Relaxed structures: CuBC4N4

In CuBC4N4, one C atom in 16 was replaced by Ga or Sb. All runs used one cell of 40 atoms, in which the atoms and the lattice relaxed.

Ga substituting for C in CuBC4N4 (P-43m), 1 in 16, spin-polarized, relaxed in r2SCAN (VASP):
40
Lattice="-5.5943 -5.5627 -5.5984 5.3541 5.457 -5.2514 5.4962 -5.3596 5.4917" pbc="T T T"
C 1.621 -1.925 -7.212
N 1.04 -1.16 -6.566
N -1.398 -4.377 -6.526
Cu -0.224 -5.41 -5.395
N -1.296 -6.618 -4.33
N 0.948 -4.328 -4.307
N 4.195 -1.107 -4.208
N 4.226 4.151 -4.241
C 1.693 -3.717 -3.664
C 3.517 -1.841 -3.624
C 1.699 1.74 -3.57
C 3.553 3.507 -3.557
C -1.695 -1.664 -3.539
B 2.632 -2.822 -2.753
B 2.608 2.636 -2.63
B -2.511 -2.506 -2.521
C 1.639 -7.306 -1.851
C 3.601 -3.697 -1.855
C 1.705 -1.951 -1.807
C -1.657 -3.474 -1.668
C 3.509 1.761 -1.661
C 7.324 -1.564 -1.464
N 1.057 -6.569 -1.174
N 4.339 -4.276 -1.173
N -1.046 -4.249 -1.061
N 1.02 -1.307 -1.133
N 6.524 -0.951 -0.89
Cu 0.018 -5.458 -0.001
Cu 5.474 -5.311 -0.005
Cu 0.036 -0.132 0.027
N 0.571 -9.498 0.56
N 1.129 -4.343 1.114
N 4.376 -6.414 1.151
N 6.555 -4.23 1.174
Ga 1.757 -9.046 1.748
C 1.778 -3.638 1.765
C 3.651 -1.82 1.849
B 2.714 -2.77 2.702
C 3.567 -3.793 3.554
N 4.144 -4.615 4.128

Sb substituting for C in CuBC4N4 (P-43m), 1 in 16, spin-polarized, relaxed in r2SCAN (VASP):
{"group": "R3m", "cell": {"a": 15.164, "c": 9.943}, "sites": [["B", "3a", 0, 0, 0.3593], ["B", "9b", 0.0046, 0.5023, 0.521], ["C", "9b", 0.0574, 0.1149, 0.364], ["C", "9b", 0.1669, 0.3339, 0.0141], ["C", "9b", 0.2211, 0.4421, 0.8004], ["C", "18c", 0.0521, 0.2723, 0.795], ["Cu", "3a", 0, 0, 0.0365], ["Cu", "9b", 0.1736, 0.3471, 0.3252], ["N", "3a", 0, 0, 0.8526], ["N", "9b", 0.1018, 0.2035, 0.3695], ["N", "9b", 0.1405, 0.0702, 0.0989], ["N", "9b", 0.1724, 0.3448, 0.1298], ["N", "18c", 0.102, 0.4094, 0.4073], ["Sb", "3a", 0, 0, 0.6695]]}

Sb substituting for C in CuBC4N4 (P-43m), 1 in 16, spin-polarized, relaxed in PBEsol (VASP) (doubtful):
{"group": "R3m", "cell": {"a": 15.245, "c": 9.735}, "sites": [["B", "3a", 0, 0, 0.362], ["B", "9b", 0.0057, 0.5028, 0.516], ["C", "9b", 0.0017, 0.5009, 0.6787], ["C", "9b", 0.0572, 0.1144, 0.3679], ["C", "9b", 0.2206, 0.4412, 0.7981], ["C", "18c", 0.0522, 0.2719, 0.7899], ["Cu", "3a", 0, 0, 0.0493], ["Cu", "9b", 0.1722, 0.3445, 0.3285], ["N", "3a", 0, 0, 0.8596], ["N", "9b", 0.1016, 0.2032, 0.3738], ["N", "9b", 0.1402, 0.0701, 0.1014], ["N", "9b", 0.1708, 0.3416, 0.1309], ["N", "18c", 0.1027, 0.4085, 0.4054], ["Sb", "3a", 0, 0, 0.6709]]}
